Relaxed structures: Ga2S3

In Ga2S3, every Ga atom was replaced by Al or In. Each began in the structure of Ga2S3, and the atoms and the lattice relaxed within its symmetry.

In2S3 (Cc), relaxed in PBE (GPAW):
{"group": "Cc", "cell": {"a": 12.289, "b": 7.06, "c": 7.478, "beta": 122.8}, "sites": [["In", "4a", 0.3178, 0.4269, 0.9615], ["In", "4a", 0.4614, 0.0815, 0.3846], ["S", "4a", 0.1623, 0.3975, 0.5228], ["S", "4a", 0.3167, 0.0633, 0.9842], ["S", "4a", 0.4808, 0.4315, 0.3978]]}

Al2S3 (Cc), held on the lattice of Ga2S3, relaxed in PBE (GPAW):
{"group": "Cc", "cell": {"a": 11.467, "b": 6.572, "c": 7.152, "beta": 121.08}, "sites": [["Al", "4a", 0.2965, 0.4352, 0.8832], ["Al", "4a", 0.4551, 0.0965, 0.369], ["S", "4a", 0.1611, 0.4271, 0.5031], ["S", "4a", 0.3351, 0.0934, 0.9891], ["S", "4a", 0.4912, 0.4049, 0.5066]]}
